Relaxed structures: SiO2

One point defect at a time was put into SiO2: O vacancy; Si vacancy; H interstitial. The perfect cell has 24 atoms. Its lattice was held, and the atoms relaxed.

A neutral H interstitial in SiO2 (P42/mnm), 24-atom cell, relaxed in PBEsol (VASP):
25
Lattice="0 5.9313 0 0 0 5.9313 5.3668 -2.9656 2.9656" pbc="T T T"
O 2.666 -0.027 1.84
Si 2.666 3.022 2.846
O 1.321 1.833 2.91
O 4.012 1.833 2.91
Si 5.353 -2.955 2.993
O 3.998 -1.784 3.018
Si 1.327 0.023 2.974
Si 4.006 0.023 2.974
O 1.335 4.147 3.018
O 0.018 0.057 4.154
O 2.666 0.13 4.155
O 5.315 0.057 4.154
H 2.666 1.766 4.588
O 2.666 2.785 4.717
O 5.365 2.932 4.788
O 3.992 -1.171 5.899
O 1.341 4.76 5.899
Si 2.666 -0.027 6.003
Si 5.347 0.011 5.958
O 1.326 1.161 6.005
O 4.007 1.161 6.005
Si 1.26 2.976 5.99
Si 4.073 2.976 5.99
O 2.666 3.017 7.062
O 5.335 -0.033 7.754
